Relaxed structures: GaAl2BAs4

One point defect at a time was put into GaAl2BAs4: Al vacancy (site 1 of 2); Al vacancy (site 2 of 2). The perfect cell has 32 atoms. Its lattice was held, and the atoms relaxed.

GaAl2BAs4 (Cm), relaxed in r2SCAN (VASP):
{"group": "Cm", "cell": {"a": 14.297, "b": 3.842, "c": 6.697, "beta": 117.1}, "sites": [["Al", "2a", 0.0074, 0.5, 0.172], ["Al", "2a", 0.2508, 0.5, 0.081], ["As", "2a", 0.1898, 0, 0.8294], ["As", "2a", 0.2008, 0.5, 0.3931], ["As", "2a", 0.4225, 0, 0.7611], ["As", "2a", 0.4391, 0.5, 0.2678], ["B", "2a", 0.2532, 0, 0.5939], ["Ga", "2a", 0.4963, 0.5, 0.6616]]}

GaAl2BAs4 (Cm), relaxed in PBEsol (GPAW):
{"group": "Cm", "cell": {"a": 14.293, "b": 3.838, "c": 6.7, "beta": 117.02}, "sites": [["Al", "2a", 0.0086, 0.5, 0.1718], ["Al", "2a", 0.2503, 0.5, 0.081], ["As", "2a", 0.1899, 0, 0.8279], ["As", "2a", 0.2021, 0.5, 0.3971], ["As", "2a", 0.4212, 0, 0.7608], ["As", "2a", 0.439, 0.5, 0.2664], ["B", "2a", 0.2529, 0, 0.5938], ["Ga", "2a", 0.496, 0.5, 0.6612]]}

A neutral Al vacancy (site 1 of 2) in GaAl2BAs4 (Cm), 32-atom cell, relaxed in r2SCAN (VASP):
31
Lattice="0 -7.6849 0 3.1392 3.8424 -5.9157 11.1565 -3.8424 6.1274" pbc="T T T"
Al 2.765 -1.921 -4.911
Al 2.747 1.921 -4.908
As 4.835 1.921 -3.573
As 4.763 -1.921 -3.348
B 4.973 -3.88 -2.31
B 4.973 0.037 -2.31
Ga 1.09 -3.839 -2.031
Ga 8.158 -1.921 -1.968
Ga 1.09 -0.003 -2.031
Ga 8.175 -5.764 -1.912
As 6.822 -3.86 -1.259
As 6.822 0.017 -1.259
As 3.32 -3.925 -0.996
As 3.32 0.082 -0.996
As 10.403 -5.764 -0.86
As 10.391 -1.921 -0.88
Al 3.395 -1.921 0.498
Al 10.453 -7.688 0.64
Al 10.453 -3.84 0.64
Al 6.575 -7.531 1.192
Al 6.575 -3.997 1.192
As 4.927 -5.764 1.541
As 12.598 -7.684 1.739
As 12.598 -3.843 1.739
As 5.487 -1.921 1.669
As 8.742 -7.647 2.478
As 8.742 -3.881 2.478
B 8.892 -9.606 3.683
B 8.929 -5.764 3.691
As 10.836 -9.606 4.66
As 10.85 -5.764 4.686

A neutral Al vacancy (site 1 of 2) in GaAl2BAs4 (Cm), 32-atom cell, relaxed in PBEsol (GPAW):
31
Lattice="0 -7.6757 0 3.1353 3.8378 -5.9216 11.1564 -3.8378 6.1408" pbc="T T T"
Al 2.834 -1.919 -4.94
Al 2.76 1.919 -4.899
As 4.854 1.919 -3.562
As 4.874 -1.919 -3.392
B 4.971 -3.873 -2.322
B 4.971 0.036 -2.322
Ga 1.115 -3.833 -2.025
Ga 8.158 -1.919 -1.963
Ga 1.115 -0.005 -2.025
Ga 8.161 -5.757 -1.912
As 6.799 -3.857 -1.242
As 6.799 0.019 -1.242
As 3.35 -3.985 -0.971
As 3.35 0.147 -0.971
As 10.4 -5.757 -0.867
As 10.401 -1.919 -0.875
Al 3.382 -1.919 0.461
Al 10.443 -7.671 0.653
Al 10.443 -3.843 0.653
Al 6.535 -7.484 1.221
Al 6.535 -4.03 1.221
As 4.762 -5.757 1.514
As 12.61 -7.654 1.738
As 12.61 -3.859 1.738
As 5.478 -1.919 1.659
As 8.726 -7.627 2.508
As 8.726 -3.886 2.508
B 8.879 -9.595 3.685
B 8.936 -5.757 3.709
As 10.817 -9.595 4.638
As 10.843 -5.757 4.702

A neutral Al vacancy (site 2 of 2) in GaAl2BAs4 (Cm), 32-atom cell, spin-polarized, relaxed in r2SCAN (VASP):
31
Lattice="0 -7.6849 0 3.1392 3.8424 -5.9157 11.1565 -3.8424 6.1274" pbc="T T T"
Al 2.69 -1.947 -4.877
Al 2.69 1.947 -4.877
As 4.801 -1.947 -3.582
As 4.801 1.947 -3.582
B 4.909 -3.842 -2.354
B 4.917 0 -2.392
Ga 8.153 -5.758 -2.034
Ga 8.153 -1.926 -2.034
As 6.797 -3.842 -1.34
As 6.743 0 -1.344
As 3.255 0 -1.009
As 3.295 -3.842 -0.939
As 10.325 -5.763 -0.828
As 10.325 -1.921 -0.828
Al 3.456 -5.794 0.56
Al 3.456 -1.89 0.56
Al 10.355 -7.685 0.672
Al 10.404 -3.842 0.687
Al 6.633 -3.842 1.145
As 5.652 -6.048 1.544
As 5.652 -1.637 1.544
As 12.501 -7.685 1.811
As 12.562 -3.842 1.766
As 8.717 -3.842 2.533
As 8.744 -7.685 2.601
B 8.851 -9.605 3.75
B 8.851 -5.764 3.75
Ga 12.169 -3.842 4.114
Ga 12.187 -7.685 4.176
As 10.78 -9.612 4.721
As 10.78 -5.757 4.721

A neutral Al vacancy (site 2 of 2) in GaAl2BAs4 (Cm), 32-atom cell, spin-polarized, relaxed in PBEsol (GPAW):
31
Lattice="0 -7.6757 0 3.1353 3.8378 -5.9216 11.1564 -3.8378 6.1408" pbc="T T T"
Al 2.707 -1.949 -4.882
Al 2.707 1.949 -4.882
As 4.818 -1.94 -3.557
As 4.818 1.94 -3.557
B 4.906 0 -2.378
B 4.914 -3.838 -2.349
Ga 8.153 -5.768 -2.075
Ga 8.153 -1.908 -2.075
Ga 1.035 -3.838 -1.947
As 6.792 -3.838 -1.345
As 6.717 0 -1.293
As 3.253 0 -1.012
As 3.318 -3.838 -0.93
As 10.315 -5.766 -0.828
As 10.315 -1.909 -0.828
Al 3.489 -5.795 0.579
Al 3.489 -1.881 0.579
Al 10.306 -7.676 0.711
Al 10.371 -3.838 0.692
Al 6.613 -3.838 1.157
As 5.731 -6.13 1.502
As 5.731 -1.546 1.502
As 12.489 -7.676 1.812
As 12.555 -3.838 1.755
As 8.654 -7.676 2.612
As 8.7 -3.838 2.572
B 8.836 -9.586 3.759
B 8.836 -5.765 3.759
Ga 12.155 -3.838 4.118
As 10.753 -9.597 4.726
As 10.753 -5.754 4.726
